Ge4Sn3Se2Te5 (R3m)

Ge4Sn3Se2Te5 was built from Pb4Sn3Se2Te5 (R3m; itself made from PbTe by substitution) by replacing Pb by Ge.

VASP relaxed the cell in PBEsol, with PBE PAW potentials (Ge_d, Se, Sn_d, Te), a 500 eV cutoff, Gaussian smearing of 0.1 eV. That geometry also served for r2SCAN (VASP) and AK13 (VASP). A copy was also relaxed with the machine-learned potential PET-OMat-S.

Computing times, on virtual CPUs of a shared Intel Xeon server
Method | k-points | One run
PBEsol (VASP) | 9×9×9 | 5 min on 16 CPUs
AK13 (VASP) | 9×9×9 | 8.4 min on 6 CPUs
r2SCAN (VASP) | 9×9×9 | 8.5 min on 16 CPUs
PET-OMat-S | n/a | under 1 s on 1 CPU
One run is the wall time to compute the 14-atom cell from scratch, at fixed geometry with those k-points, plus any analysis of its bands, orbitals and charges, which differs between methods.

Spin-orbit coupling is left out of the properties listed below, though the crystal holds Te. AK13 is Armiento and Kümmel's GGA for exchange, whose potential mimics the derivative discontinuity, with no correlation.

The crystal is trigonal, R3m (No. 160, hexagonal axes), with a = 4.208 Å, c = 73.450 Å. Its sites are Se 3a (0, 0, 0.8520), 3a (0, 0, 0.4312); Sn 3a (0, 0, 0.6455), 3a (0, 0, 0.9257), 3a (0, 0, 0.2060); Te 3a (0, 0, 0.0075), 3a (0, 0, 0.2877), 3a (0, 0, 0.5679), 3a (0, 0, 0.1413), 3a (0, 0, 0.7205); Ge 3a (0, 0, 0.4956), 3a (0, 0, 0.7822), 3a (0, 0, 0.0750), 3a (0, 0, 0.3619).

At 0 K, PET-OMat-S finds no imaginary vibration in a supercell of 56 atoms.

Property | Method and value
Band gap (eV) | r2SCAN gives 0.03, AK13 gives 0.00
Formation energy (eV/atom) | PBEsol gives −0.201, PET-OMat-S gives −0.203
Volume per atom (Å³) | PBEsol gives 26.82, PET-OMat-S gives 29.11
Bulk modulus (GPa) | PET-OMat-S gives 30